Trigonal Ca2PbCl6 from first principles

This crystal was built from Ca2PbF6 (P-3m1; itself made from CaF2 by substitution) by replacing F by Cl.

The geometry is from PBE (Quantum ESPRESSO, 45 Ry cutoff) under symmetry constraints. Single-point runs followed with the hybrid HSE06 (VASP). Values from the machine-learned potential SevenNet-0 follow a separate relaxation.

Computing times, on virtual CPUs of a shared server
Method | k-points | One run
PBE (Quantum ESPRESSO) | 6×6×2 | 2.2 min on 2 CPUs
LAK (VASP) | 6×6×2 | not given
HSE06 (VASP) | 4×4×1 | not given
SevenNet-0 | n/a | under 1 s on 1 CPU
One run is the wall time to compute the 9-atom cell from scratch, at fixed geometry with those k-points, plus any analysis of its bands, orbitals and charges, which differs between methods.

The HSE06 k-mesh misses a band edge, which was reached by a step of 0.11 eV along the PBE bands. Spin-orbit coupling is left out of the properties listed below, though the crystal holds Pb.

Property | Method and value
Band gap (eV) | PBE gives 3.98, HSE06 gives 5.12
Formation energy (eV/atom) | PBE gives −1.993, SevenNet-0 gives −2.040
Volume per atom (Å³) | PBE gives 26.79, SevenNet-0 gives 26.88
Bulk modulus (GPa) | SevenNet-0 gives 37
Harmonic-mean electron mass (m_e) | PBE gives 0.880
Harmonic-mean hole mass (m_e) | PBE gives 1.33

In PBE the gap is indirect; the valence edge is mainly Cl p; the conduction edge is mainly Pb p.

At 0 K, local-orbital PBE in the program CP2K finds no imaginary vibration at the zone centre, though SevenNet-0 finds it unstable, with imaginary vibration in a supercell of 36 atoms (down to 26i cm⁻¹).

The crystal is trigonal (P-3m1). Its primitive cell in POSCAR format:
Ca2PbCl6
1.0
0 -4.2064 2.4286
0 4.2064 2.4286
-11.8005 0 0
Cl Ca Pb
6 2 1
Direct
0 0 0.7391
0.6667 0.3333 0.9069
0.6667 0.3333 0.4184
0.3333 0.6667 0.5816
0.3333 0.6667 0.0931
0 0 0.2609
0.6667 0.3333 0.6601
0.3333 0.6667 0.3399
0 0 0